Relaxed structures: Mg4SeTe3

Biaxial strain was applied to Mg4SeTe3 in the (100) plane. Positive strain is tensile. Indices refer to the conventional cell of the ordered crystal (P-4m2). The atoms and the rest of the lattice relaxed, so that the only stress is the imposed one.

Mg4SeTe3 (P-4m2), -0.75% biaxial strain in the (100) plane, relaxed in PBEsol (VASP):
{"group": "Pmm2", "cell": {"a": 4.448, "b": 4.516, "c": 12.423}, "sites": [["Mg", "1b", 0, 0.5, 0.3937], ["Mg", "1b", 0, 0.5, 0.8693], ["Mg", "1c", 0.5, 0, 0.1323], ["Mg", "1c", 0.5, 0, 0.6078], ["Se", "1a", 0, 0, 0.4991], ["Te", "1a", 0, 0, 0.9993], ["Te", "1d", 0.5, 0.5, 0.2617], ["Te", "1d", 0.5, 0.5, 0.7368]]}

Mg4SeTe3 (P-4m2), +0.75% biaxial strain in the (100) plane, relaxed in PBEsol (VASP):
{"group": "Pmm2", "cell": {"a": 4.45, "b": 4.516, "c": 12.611}, "sites": [["Mg", "1b", 0, 0.5, 0.3931], ["Mg", "1b", 0, 0.5, 0.8695], ["Mg", "1c", 0.5, 0, 0.132], ["Mg", "1c", 0.5, 0, 0.6083], ["Se", "1a", 0, 0, 0.4992], ["Te", "1a", 0, 0, 0.9993], ["Te", "1d", 0.5, 0.5, 0.2614], ["Te", "1d", 0.5, 0.5, 0.7372]]}

Mg4SeTe3 (P-4m2), +1.5% biaxial strain in the (100) plane, relaxed in PBEsol (VASP):
{"group": "Pmm2", "cell": {"a": 4.42, "b": 4.549, "c": 12.705}, "sites": [["Mg", "1b", 0, 0.5, 0.3934], ["Mg", "1b", 0, 0.5, 0.8702], ["Mg", "1c", 0.5, 0, 0.1326], ["Mg", "1c", 0.5, 0, 0.6092], ["Se", "1a", 0, 0, 0.4986], ["Te", "1a", 0, 0, 0.9987], ["Te", "1d", 0.5, 0.5, 0.2606], ["Te", "1d", 0.5, 0.5, 0.7368]]}

Mg4SeTe3 (P-4m2), +1.5% biaxial strain in the (100) plane, other dimensions held, relaxed in PBEsol (VASP):
{"group": "Pmm2", "cell": {"a": 4.482, "b": 4.549, "c": 12.705}, "sites": [["Mg", "1b", 0, 0.5, 0.3928], ["Mg", "1b", 0, 0.5, 0.8695], ["Mg", "1c", 0.5, 0, 0.1319], ["Mg", "1c", 0.5, 0, 0.6085], ["Se", "1a", 0, 0, 0.4993], ["Te", "1a", 0, 0, 0.9993], ["Te", "1d", 0.5, 0.5, 0.2613], ["Te", "1d", 0.5, 0.5, 0.7374]]}
